Orthorhombic VRu3 from first principles

This crystal was derived from CrRu3 (Imm2) by replacing Cr by V.

Method
We optimised the atoms and lattice with plane-wave r2SCAN in VASP, keeping the symmetry. For comparison we relaxed it with the machine-learned potential PET-OMat-S.

Computing times, on virtual CPUs of a shared Intel Xeon server
Method | k-points | One run
r2SCAN (VASP) | 13×13×13 | 3.8 min on 2 CPUs
TPSS (VASP) | 13×13×13 | 4.3 min on 2 CPUs
mBEEF (VASP) | 13×13×13 | 2.4 min on 4 CPUs
PET-OMat-S | n/a | under 1 s on 1 CPU
One run is the wall time to compute the 4-atom cell from scratch, at fixed geometry with those k-points, plus any analysis of its bands, orbitals and charges, which differs between methods.

The Fermi velocity is from interpolated bands, which at times puts it 10 to 20% too low. The density of states is a broadened average over interpolated bands, and can be 20% or more from the value at the Fermi level itself.

Properties
Property | r2SCAN | PET-OMat-S
Formation energy (eV/atom) | −0.153 | −0.116
Volume per atom (Å³) | 13.47 | 13.67
Bulk modulus (GPa) | n/a | 273
Density of states at E_F (states/eV per atom) | 0.76 | n/a
Mean Fermi velocity (10⁵ m/s) | 4.2 | n/a

It has no band gap in r2SCAN, and the states at the Fermi level are mainly Ru d and V d.

Experiment
A sample of this composition has been made, with a cell that fits P63/mmc (quoted by Raub et al., 1963).

Stability
At 0 K, PET-OMat-S finds no imaginary vibration in a supercell of 64 atoms.

Structure
The crystal is orthorhombic (Imm2). Its primitive cell in extended XYZ format, in Å:
4
Lattice="-2.702 0 0 0 0 -4.6632 1.351 -4.275 -2.3316" pbc="T T T"
V 0 0 -4.645
Ru -1.351 0 -2.361
Ru 0 -2.146 -3.141
Ru -1.351 -2.129 -5.473